Relaxed structures: SrLaAuSTe2

Biaxial strain was applied to SrLaAuSTe2 in the (001) plane. Positive strain is tensile. Indices refer to the conventional cell of the ordered crystal (Cmcm). The atoms and the rest of the lattice relaxed, so that the only stress is the imposed one.

SrLaAuSTe2 (Cmcm), relaxed in r2SCAN+rVV10:
{"group": "Cmcm", "cell": {"a": 4.383, "b": 14.557, "c": 10.847}, "sites": [["Au", "4c", 0, 0.4773, 0.25], ["La", "4a", 0, 0, 0], ["S", "4c", 0, 0.077, 0.25], ["Sr", "4c", 0, 0.2768, 0.75], ["Te", "8f", 0, 0.346, 0.0663]]}

SrLaAuSTe2 (Cmcm), -1.6% biaxial strain in the (001) plane, relaxed in r2SCAN:
{"group": "Cmcm", "cell": {"a": 4.344, "b": 14.424, "c": 11.034}, "sites": [["Au", "4c", 0, 0.4756, 0.25], ["La", "4a", 0, 0, 0], ["S", "4c", 0, 0.0764, 0.25], ["Sr", "4c", 0, 0.2764, 0.75], ["Te", "8f", 0, 0.3452, 0.0673]]}

SrLaAuSTe2 (Cmcm), -1.6% biaxial strain in the (001) plane, relaxed in PBEsol:
{"group": "Cmcm", "cell": {"a": 4.259, "b": 14.165, "c": 10.866}, "sites": [["Au", "4c", 0, 0.4764, 0.75], ["La", "4a", 0, 0, 0], ["S", "4c", 0, 0.0756, 0.75], ["Sr", "4c", 0, 0.277, 0.25], ["Te", "8f", 0, 0.3424, 0.5674]]}

SrLaAuSTe2 (Cmcm), -1.6% biaxial strain in the (001) plane, relaxed in r2SCAN+rVV10:
{"group": "Cmcm", "cell": {"a": 4.313, "b": 14.325, "c": 10.964}, "sites": [["Au", "4c", 0, 0.4756, 0.75], ["La", "4a", 0, 0, 0], ["S", "4c", 0, 0.0769, 0.75], ["Sr", "4c", 0, 0.276, 0.25], ["Te", "8f", 0, 0.3441, 0.567]]}

SrLaAuSTe2 (Cmcm), -0.8% biaxial strain in the (001) plane, relaxed in r2SCAN:
{"group": "Cmcm", "cell": {"a": 4.38, "b": 14.542, "c": 10.972}, "sites": [["Au", "4c", 0, 0.4765, 0.75], ["La", "4a", 0, 0, 0], ["S", "4c", 0, 0.0763, 0.75], ["Sr", "4c", 0, 0.2769, 0.25], ["Te", "8f", 0, 0.3461, 0.5669]]}

SrLaAuSTe2 (Cmcm), -0.8% biaxial strain in the (001) plane, relaxed in PBEsol:
{"group": "Cmcm", "cell": {"a": 4.294, "b": 14.28, "c": 10.806}, "sites": [["Au", "4c", 0, 0.4774, 0.25], ["La", "4a", 0, 0, 0], ["S", "4c", 0, 0.0757, 0.25], ["Sr", "4c", 0, 0.2774, 0.75], ["Te", "8f", 0, 0.3434, 0.0671]]}

SrLaAuSTe2 (Cmcm), -0.8% biaxial strain in the (001) plane, relaxed in r2SCAN+rVV10:
{"group": "Cmcm", "cell": {"a": 4.348, "b": 14.441, "c": 10.904}, "sites": [["Au", "4c", 0, 0.4765, 0.25], ["La", "4a", 0, 0, 0], ["S", "4c", 0, 0.0769, 0.25], ["Sr", "4c", 0, 0.2764, 0.75], ["Te", "8f", 0, 0.3451, 0.0667]]}

SrLaAuSTe2 (Cmcm), +0.8% biaxial strain in the (001) plane, relaxed in r2SCAN:
{"group": "Cmcm", "cell": {"a": 4.45, "b": 14.776, "c": 10.862}, "sites": [["Au", "4c", 0, 0.4775, 0.75], ["La", "4a", 0, 0, 0], ["S", "4c", 0, 0.0762, 0.75], ["Sr", "4c", 0, 0.278, 0.25], ["Te", "8f", 0, 0.348, 0.566]]}

SrLaAuSTe2 (Cmcm), +0.8% biaxial strain in the (001) plane, relaxed in PBEsol:
{"group": "Cmcm", "cell": {"a": 4.363, "b": 14.51, "c": 10.697}, "sites": [["Au", "4c", 0, 0.4792, 0.25], ["La", "4a", 0, 0, 0], ["S", "4c", 0, 0.0757, 0.25], ["Sr", "4c", 0, 0.2781, 0.75], ["Te", "8f", 0, 0.3455, 0.0666]]}

SrLaAuSTe2 (Cmcm), +0.8% biaxial strain in the (001) plane, relaxed in r2SCAN+rVV10:
{"group": "Cmcm", "cell": {"a": 4.418, "b": 14.674, "c": 10.793}, "sites": [["Au", "4c", 0, 0.4779, 0.25], ["La", "4a", 0, 0, 0], ["S", "4c", 0, 0.077, 0.25], ["Sr", "4c", 0, 0.2772, 0.75], ["Te", "8f", 0, 0.347, 0.0659]]}

SrLaAuSTe2 (Cmcm), +1.6% biaxial strain in the (001) plane, relaxed in r2SCAN:
{"group": "Cmcm", "cell": {"a": 4.486, "b": 14.893, "c": 10.812}, "sites": [["Au", "4c", 0, 0.478, 0.25], ["La", "4a", 0, 0, 0], ["S", "4c", 0, 0.0762, 0.25], ["Sr", "4c", 0, 0.2785, 0.75], ["Te", "8f", 0, 0.3489, 0.0655]]}

SrLaAuSTe2 (Cmcm), +1.6% biaxial strain in the (001) plane, relaxed in PBEsol:
{"group": "Cmcm", "cell": {"a": 4.398, "b": 14.626, "c": 10.647}, "sites": [["Au", "4c", 0, 0.48, 0.75], ["La", "4a", 0, 0, 0], ["S", "4c", 0, 0.0758, 0.75], ["Sr", "4c", 0, 0.2784, 0.25], ["Te", "8f", 0, 0.3466, 0.5663]]}

SrLaAuSTe2 (Cmcm), +1.6% biaxial strain in the (001) plane, relaxed in r2SCAN+rVV10:
{"group": "Cmcm", "cell": {"a": 4.453, "b": 14.791, "c": 10.743}, "sites": [["Au", "4c", 0, 0.4785, 0.75], ["La", "4a", 0, 0, 0], ["S", "4c", 0, 0.077, 0.75], ["Sr", "4c", 0, 0.2777, 0.25], ["Te", "8f", 0, 0.3479, 0.5655]]}

SrLaAuSTe2 (Cmcm), +1.6% biaxial strain in the (001) plane, other dimensions held, relaxed in r2SCAN:
{"group": "Cmcm", "cell": {"a": 4.486, "b": 14.893, "c": 10.916}, "sites": [["Au", "4c", 0, 0.4773, 0.25], ["La", "4a", 0, 0, 0], ["S", "4c", 0, 0.0755, 0.25], ["Sr", "4c", 0, 0.2789, 0.75], ["Te", "8f", 0, 0.3491, 0.066]]}

SrLaAuSTe2 (Cmcm), +1.6% biaxial strain in the (001) plane, other dimensions held, relaxed in PBEsol:
{"group": "Cmcm", "cell": {"a": 4.398, "b": 14.626, "c": 10.75}, "sites": [["Au", "4c", 0, 0.4794, 0.75], ["La", "4a", 0, 0, 0], ["S", "4c", 0, 0.0749, 0.75], ["Sr", "4c", 0, 0.2788, 0.25], ["Te", "8f", 0, 0.3467, 0.5668]]}

SrLaAuSTe2 (Cmcm), +1.6% biaxial strain in the (001) plane, other dimensions held, relaxed in r2SCAN+rVV10:
{"group": "Cmcm", "cell": {"a": 4.453, "b": 14.791, "c": 10.847}, "sites": [["Au", "4c", 0, 0.4778, 0.75], ["La", "4a", 0, 0, 0], ["S", "4c", 0, 0.0763, 0.75], ["Sr", "4c", 0, 0.278, 0.25], ["Te", "8f", 0, 0.3481, 0.566]]}
